Relaxed structures: TiSnSe4

One point defect at a time was put into TiSnSe4: Ti vacancy; Sn-on-Ti antisite; Se vacancy (next to 3 Ti). The perfect cell has 24 atoms. Its lattice was held, and the atoms relaxed.

TiSnSe4 (P-3m1), relaxed in LDA (CP2K):
{"group": "P-3m1", "cell": {"a": 3.651, "c": 11.712}, "sites": [["Se", "2d", "1/3", "2/3", 0.362], ["Se", "2d", "1/3", "2/3", 0.876], ["Sn", "1b", 0, 0, 0.5], ["Ti", "1a", 0, 0, 0]]}

A neutral Ti vacancy in TiSnSe4 (P-3m1), 24-atom cell, relaxed in PBE+D3(BJ) (VASP):
23
Lattice="7.3668 0 0 -3.6834 6.3799 0 0 0 11.8451" pbc="T T T"
Ti 3.67 0.08 0.053
Se 3.507 4.628 0.967
Se 1.88 1.046 1.468
Se 5.326 1.346 1.535
Se -0.025 4.242 1.478
Se 3.649 2.093 4.239
Se -0.044 2.084 4.271
Se -1.888 5.246 4.265
Se 1.819 5.269 4.257
Sn 1.814 3.144 5.92
Sn 5.493 3.138 5.944
Sn -0.031 6.327 5.896
Sn 3.653 6.33 5.92
Se 1.825 1.005 7.569
Se 5.485 0.989 7.574
Se -0.014 4.208 7.601
Se 3.652 4.211 7.583
Se -1.5 5.286 10.304
Se 3.684 2.1 10.362
Se -0.036 2.152 10.372
Se 2.253 5.352 10.873
Ti 1.72 2.981 11.842
Ti -1.768 3.22 11.787

A neutral Ti vacancy in TiSnSe4 (P-3m1), 24-atom cell, relaxed in LDA (CP2K):
23
Lattice="7.3012 0 0 -3.6506 6.323 0 0 0 11.7119" pbc="T T T"
Ti 3.642 0.09 0.054
Se 3.491 4.578 0.955
Se 1.882 1.053 1.458
Se 5.277 1.337 1.516
Se -0.023 4.207 1.461
Se -0.045 2.058 4.233
Se 3.614 2.063 4.204
Se -1.873 5.196 4.23
Se 1.798 5.214 4.224
Sn -0.034 6.264 5.835
Sn 1.793 3.108 5.853
Sn 5.44 3.103 5.872
Sn 3.616 6.266 5.853
Se 1.803 0.991 7.474
Se 5.434 0.977 7.476
Se -0.023 4.162 7.503
Se 3.614 4.165 7.482
Se 3.653 2.085 10.246
Se -0.031 2.157 10.248
Se -1.483 5.239 10.191
Se 2.217 5.314 10.752
Ti 1.711 2.965 11.709
Ti -1.745 3.2 11.653

A neutral Sn-on-Ti antisite in TiSnSe4 (P-3m1), 24-atom cell, relaxed in PBE+D3(BJ) (VASP):
{"group": "P-3m1", "cell": {"a": 7.367, "c": 11.845}, "sites": [["Se", "2d", "1/3", "2/3", 0.1253], ["Se", "2d", "1/3", "2/3", 0.6389], ["Se", "6i", 0.1668, 0.3336, 0.3611], ["Se", "6i", 0.1759, 0.3517, 0.8718], ["Sn", "1a", 0, 0, 0], ["Sn", "1b", 0, 0, 0.5], ["Sn", "3f", 0, 0.5, 0.5], ["Ti", "3e", 0, 0.5, 0]]}

A neutral Sn-on-Ti antisite in TiSnSe4 (P-3m1), 24-atom cell, relaxed in LDA (CP2K):
{"group": "P-3m1", "cell": {"a": 7.301, "c": 11.712}, "sites": [["Se", "2d", "1/3", "2/3", 0.1251], ["Se", "2d", "1/3", "2/3", 0.638], ["Se", "6i", 0.1668, 0.3336, 0.3621], ["Se", "6i", 0.176, 0.352, 0.8723], ["Sn", "1a", 0, 0, 0], ["Sn", "1b", 0, 0, 0.5], ["Sn", "3f", 0, 0.5, 0.5], ["Ti", "3e", 0, 0.5, 0]]}

A neutral Se vacancy (next to 3 Ti) in TiSnSe4 (P-3m1), 24-atom cell, relaxed in PBE+D3(BJ) (VASP):
{"group": "P3m1", "cell": {"a": 7.367, "c": 11.845}, "sites": [["Se", "1a", 0, 0, 0.6413], ["Se", "1b", "1/3", "2/3", 0.3636], ["Se", "1b", "1/3", "2/3", 0.8519], ["Se", "3d", 0.005, 0.5025, 0.126], ["Se", "3d", 0.3207, 0.1604, 0.8897], ["Se", "3d", 0.3264, 0.1632, 0.3595], ["Se", "3d", 0.5038, 0.0076, 0.6377], ["Sn", "1c", "2/3", "1/3", 0.4923], ["Sn", "3d", 0.1665, 0.333, 0.5021], ["Ti", "1c", "2/3", "1/3", 0.0039], ["Ti", "3d", 0.1889, 0.3777, 0.9926]]}

A neutral Se vacancy (next to 3 Ti) in TiSnSe4 (P-3m1), 24-atom cell, relaxed in LDA (CP2K):
{"group": "P3m1", "cell": {"a": 7.301, "c": 11.712}, "sites": [["Se", "1a", 0, 0, 0.6398], ["Se", "1b", "1/3", "2/3", 0.3639], ["Se", "1b", "1/3", "2/3", 0.854], ["Se", "3d", 0.0056, 0.5028, 0.1251], ["Se", "3d", 0.3209, 0.1604, 0.8895], ["Se", "3d", 0.328, 0.164, 0.361], ["Se", "3d", 0.503, 0.0059, 0.637], ["Sn", "1c", "2/3", "1/3", 0.494], ["Sn", "3d", 0.1666, 0.3331, 0.5017], ["Ti", "1c", "2/3", "1/3", 0.0042], ["Ti", "3d", 0.1877, 0.3755, 0.9923]]}
